Relaxed structures: Ba2SnO4

In Ba2SnO4, every Sn atom was replaced by Ti, Zr, Hf or Pb. Each began in the structure of Ba2SnO4, and the atoms and the lattice relaxed within its symmetry.

Ba2TiO4 (I4/mmm), relaxed in PBE (VASP):
{"group": "I4/mmm", "cell": {"a": 4.049, "c": 13.483}, "sites": [["Ba", "4e", 0, 0, 0.3559], ["O", "4c", 0, 0.5, 0], ["O", "4e", 0, 0, 0.1478], ["Ti", "2a", 0, 0, 0]]}

Ba2PbO4 (I4/mmm), held on the lattice of Ba2SnO4, relaxed in PBE (VASP):
{"group": "I4/mmm", "cell": {"a": 4.224, "c": 13.436}, "sites": [["Ba", "4e", 0, 0, 0.3537], ["O", "4c", 0, 0.5, 0], ["O", "4e", 0, 0, 0.1634], ["Pb", "2a", 0, 0, 0]]}
